Magnetic moments of Lu6Cr6Mn17 (Fm-3m)

The starting structure is that of Ho6Mn23 (Fm-3m), with the Mn on one of its sites replaced by Cr, and Ho replaced by Lu.

Method
VASP relaxed the atoms and the lattice in PBE, with PBE PAW potentials (Cr_pv, Mn_pv, Lu_3), a 520 eV cutoff, Gaussian smearing of 0.1 eV and 4×4×4 k-points along the computed cell's own vectors. The spins are collinear and spin–orbit coupling is left out, so no moment has an orbital part. An atom's moment is the part within a sphere round it, so the atoms' moments needn't add up to the cell's. In a test, such moments on V to Ni lay typically 0.2 to 0.4 μB from measured ordered moments.

Computing times, on virtual CPUs of a shared server
Method | k-points | Work | Runs | Total CPU time
PBE (VASP) | 4×4×4 | 1 cell of 29 atoms, relaxed | 3 | 3.3 h
A total includes any relaxation, mostly from another method's geometry, and further runs for band edges, spin states, other properties or references, whose cells and meshes can differ.

The PBE formation energy is against the pure elements, each relaxed by the same method, and has no fitted corrections. In a test on known compounds, such values lay typically 0.05 eV per atom from measured enthalpies, and over 0.18 in one case of ten. It doesn't show whether the crystal is stable against other compounds.

Structure
The crystal is cubic, Fm-3m (No. 225), with a = 11.904 Å. These and the sites are of the conventional cell, and the computed one has 29 atoms.

Element | Site | Position | Spin moment in PBE (μB)
Cr | 24d | 0, 1/4, 1/4 | −1.58
Mn | 32f | 0.1766, 0.1766, 0.1766 | 1.55
Mn | 32f | 0.1208, 0.1208, 0.3792 | 1.87
Mn | 4b | 0, 0, 1/2 | −2.11
Lu | 24e | 0, 0, 0.2050 | −0.02

Results
Property | Method and value
Net spin moment of the 29-atom cell | PBE gives 16.04 μB
Formation energy | PBE gives 0.008 eV/atom
Volume | PBE gives 14.54 Å³ per atom

In PBE the state given has antiparallel spins that don't cancel, and no gap or one of under 0.1 eV. Its spins started with sizes of 3 μB on Cr and 4 μB on Mn. The crystal was relaxed from a start with parallel spins. No other order was tried, so the true one is left open. The relaxation kept the symmetry of the atoms and their starting spins. Any distortions of under 0.02 Å were then averaged out.